Computed properties of Pb3SiGe4 (P-43m)

Pb3SiGe4 was built from SnGe (F-43m; itself made from Ge by substitution) by replacing 25% of the Sn by Si in an ordered pattern, then replacing Sn by Pb.

How was it computed?
We optimised the atoms and lattice with plane-wave PBE in our DFT code, keeping the symmetry. For comparison we relaxed it with r2SCAN+SOC (our DFT code), the machine-learned potential PET-MAD-S 1.6 and PBEsol (GPAW).

Computing times, on virtual CPUs of a shared Intel Xeon (Granite Rapids) server
Method | k-points | One run
PBE (our DFT code) | 6×6×6 | 60 s on 1 CPU
PBEsol (GPAW) | 6×6×6 | not given
r2SCAN+SOC (our DFT code) | 6×6×6 | 2.1 min on 4 CPUs
PET-MAD-S 1.6 | n/a | under 1 s on 1 CPU
One run is the wall time to compute the 8-atom cell from scratch, at fixed geometry with those k-points, plus any analysis of its bands, orbitals and charges, which differs between methods.

The density of states is a broadened average over interpolated bands, and can be 20% or more from the value at the Fermi level itself. PBE: This metal's shear constants change too much with the k-mesh or smearing to give.

Where are the atoms?
data_Pb3SiGe4
_symmetry_space_group_name_H-M 'P-43m'
_symmetry_Int_Tables_number 215
_cell_length_a 6.225
_cell_length_b 6.225
_cell_length_c 6.225
_cell_angle_alpha 90
_cell_angle_beta 90
_cell_angle_gamma 90
loop_
_atom_site_label
_atom_site_fract_x
_atom_site_fract_y
_atom_site_fract_z
Ge1 0.2317 0.2317 0.2317
Si1 0 0 0
Pb1 0 0.5 0.5

What does the calculation predict?
Property | PBE | r2SCAN+SOC | PET-MAD-S 1.6 | PBEsol
Formation energy (eV/atom) | 0.243 | 0.230 | 0.218 | n/a
Volume per atom (Å³) | 30.15 | 28.76 | 29.18 | 28.55
Bulk modulus (GPa) | 41 | n/a | 50 | n/a
Density of states at E_F (states/eV per atom) | 0.16 | 0.10 | n/a | 0.13
Highest phonon at Γ (cm⁻¹) | 304 | n/a | 329 | n/a

It has no band gap in PBE, and the states at the Fermi level are mainly Ge p and Pb p.

What is known of its stability?
At 0 K, PBE finds no imaginary vibration at the zone centre. In PBE it is unstable against its elements.